Crystal record: TiMnInC (P63mc)

TiMnInC was modelled from TiVInC (P63mc) by replacing V by Mn.

Structure relaxed by r2SCAN in our DFT code. Also run on that structure: PBEsol+SOC (VASP). Relaxed separately: the hybrid HSE03 (our DFT code) and PBEsol (our DFT code).

Computing times, on virtual CPUs of a shared AMD EPYC server
Method | k-points | One run
r2SCAN (our DFT code) | 14×14×3 | 2.1 min on 1 CPU
PBEsol (our DFT code) | 14×14×3 | 78 s on 1 CPU
PBEsol+SOC (VASP) | 14×14×3 | not given
MVS (VASP) | 14×14×3 | not given
r2SCAN+rVV10 (our DFT code) | 14×14×3 | 1.7 min on 2 CPUs
HSE03 (our DFT code) | 11×11×3 | 63 s on 12 CPUs
One run is the wall time to compute the 8-atom cell from scratch, at fixed geometry with those k-points, plus any analysis of its bands, orbitals and charges, which differs between methods.

r2SCAN tends to overstate a metal's moments. The formation energy's elemental references include diamond-cubic C and antiferromagnetic fcc Mn. HSE03 tends to make a metal's bands too wide and its moments too large, so a GGA is often nearer to measurement. HSE03 is the screened hybrid HSE with about the range that was first printed for it, which is shorter than HSE06's. The density of states is a broadened average over interpolated bands, and can be 20% or more from the value at the Fermi level itself. The spins were started parallel, and another order may lie lower.

data_TiMnInC
_symmetry_space_group_name_H-M 'P63mc'
_symmetry_Int_Tables_number 186
_cell_length_a 3.12
_cell_length_b 3.12
_cell_length_c 13.657
_cell_angle_alpha 90
_cell_angle_beta 90
_cell_angle_gamma 120
loop_
_atom_site_label
_atom_site_fract_x
_atom_site_fract_y
_atom_site_fract_z
C1 0 0 0.4218
Ti1 0.6667 0.3333 0.4985
Mn1 0.3333 0.6667 0.3434
In1 0.6667 0.3333 0.1763

Property | r2SCAN | HSE03 | PBEsol | PBEsol+SOC
Formation energy (eV/atom) | −0.429 | n/a | −0.413 | n/a
Spin moment per atom (μB) | 0.80 | 0.95 | 0.26 | 0.60
Volume per atom (Å³) | 14.39 | 15.01 | 13.29 | n/a
Bulk modulus (GPa) | 101 | n/a | 150 | n/a
Density of states at E_F (states/eV per atom) | 0.43 | 0.32 | 0.58 | 0.82
Shear modulus (GPa) | 87 | n/a | 92 | n/a

It has no band gap in r2SCAN, and the states at the Fermi level are mainly Ti d and Mn d. It has none in HSE03 either. The machine-learned potential SevenNet-0 disagrees on the shear modulus, giving 45 GPa.

At 0 K, PBEsol finds no imaginary vibration at the zone centre.